Computed properties of TmMn2Sn2 (I4/mmm)

TmMn2Sn2 was built from TmMn2Ge2 (I4/mmm) by replacing Ge by Sn.

How was it computed?
We optimised the atoms and lattice with plane-wave PBEsol in our DFT code, keeping the symmetry. We then ran LDA+U (VASP; U = 6 eV on Tm f) on the result. For comparison we relaxed it with the hybrid HSE06 (our DFT code).

Computing times, on virtual CPUs of a shared AMD EPYC server
Method | k-points | One run
PBEsol (our DFT code) | 9×9×9 | 61 s on 2 CPUs
LDA+U (VASP) | 9×9×9 | not given
SCAN+rVV10 (VASP) | 9×9×9 | not given
r2SCAN (VASP) | 9×9×9 | not given
HSE06 (our DFT code) | 7×7×7 | 4.3 min on 16 CPUs
PBEsol+DMFT (w2dynamics) | 10×10×10 | not given
One run is the wall time to compute the 5-atom cell from scratch, at fixed geometry with those k-points, plus any analysis of its bands, orbitals and charges, which differs between methods. DMFT's k-points and times are for primitive cells, which can have fewer atoms, and one run covers its bands and all the iterations of its loop.

The formation energy's elemental references include antiferromagnetic fcc Mn. PBEsol: Without U the 4f levels lie too near the Fermi level. HSE06: An open 4f shell can settle in one of several states, which need not be the lowest. LDA+U: An open 4f shell can settle in one of several states. HSE06 tends to make a metal's bands too wide and its moments too large, so a GGA is often nearer to measurement. The density of states is a broadened average over interpolated bands, and can be 20% or more from the value at the Fermi level itself. Bulk TmMn2Sn2 was computed with parallel spins. At its relaxed geometry under PBEsol, the lower of two antiparallel starts ends within 15 meV per magnetic atom, so the true order is left open.

What does the calculation predict?
Method | Formation energy (eV/atom) | Spin moment per atom (μB) | Volume per atom (Å³) | Density of states at E_F (states/eV per atom)
PBEsol | −0.095 | 1.21 | 19.98 | 2.61
HSE06 | n/a | 1.94 | n/a | 0.34
LDA+U | n/a | 1.10 | n/a | 1.20

It has no band gap in PBEsol, and the states at the Fermi level are mainly Tm f. It has none in HSE06 either. All-electron PBEsol in the program FLEUR disagrees on the density of states at E_F, giving 3.80 states/eV per atom. Dynamical mean-field theory (PBEsol+DMFT in w2dynamics; U = 6 eV and J = 0.76 eV on Mn d; no 4f states) describes the paramagnet at 600 K. Such results depend on U and J. The paramagnet is a bad metal, in which d electrons of Mn scatter too strongly to form quasiparticles, so it has no mass enhancement. It has unscreened d moments of up to 3.1 μB.

What is known of its stability?
At 0 K, HSE06 finds no imaginary vibration at the zone centre.

Where are the atoms?
{"space_group": "I4/mmm (No. 139)", "abc_angstrom": [4.075, 4.075, 12.029], "angles": [90, 90, 90], "sites": [["Mn", "4d", 0, 0.5, 0.25], ["Sn", "4e", 0, 0, 0.3813], ["Tm", "2a", 0, 0, 0]]}